Computed properties of KYAl8 (C2/m)

The starting structure is that of SrAl4 (I4/mmm), with Sr replaced by equal parts of K and Y in one ordered arrangement.

Method
Quantum ESPRESSO relaxed the cell in LDA, with GBRV 1.5 ultrasoft LDA pseudopotentials, cutoffs of 45 Ry for the orbitals and 360 Ry for the density, and Gaussian smearing of 0.1 eV. A copy was also relaxed with the machine-learned potential PET-OMat-S.

Computing times, on virtual CPUs of a shared server
Method | k-points | One run
LDA (Quantum ESPRESSO) | 7×7×4 | 1.8 min on 8 CPUs
PET-OMat-S | n/a | under 1 s on 1 CPU
One run is the wall time to compute the 10-atom cell from scratch, at fixed geometry with those k-points, plus any analysis of its bands, orbitals and charges, which differs between methods.

The density of states is a broadened average over interpolated bands, and can be 20% or more from the value at the Fermi level itself.

Properties
Property | Method and value
Formation energy (eV/atom) | LDA gives −0.122, PET-OMat-S gives −0.096
Volume per atom (Å³) | LDA gives 20.23, PET-OMat-S gives 21.55
Bulk modulus (GPa) | PET-OMat-S gives 56
Density of states at E_F (states/eV per atom) | LDA gives 0.29
Highest phonon at Γ (cm⁻¹) | PET-OMat-S gives 379

It has no band gap in LDA, and the states at the Fermi level are mainly Al p and Y d.

Stability
At 0 K, LDA in the program GPAW finds no imaginary vibration at the zone centre.

Structure
The crystal is monoclinic (C2/m). Its primitive cell in fractional coordinates:
a, b, c = 6.355, 6.355, 8.483 Å; α, β, γ = 110.21°, 110.21°, 39.41°
Al 0.7601 0.7601 0.1239
Al 0.2581 0.2581 0.356
Al 0.399 0.399 0.1802
Al 0.6257 0.6257 0.3085
Al 0.7419 0.7419 0.644
Al 0.2399 0.2399 0.8761
Al 0.3743 0.3743 0.6915
Al 0.601 0.601 0.8198
K 0 0 0.5
Y 0 0 0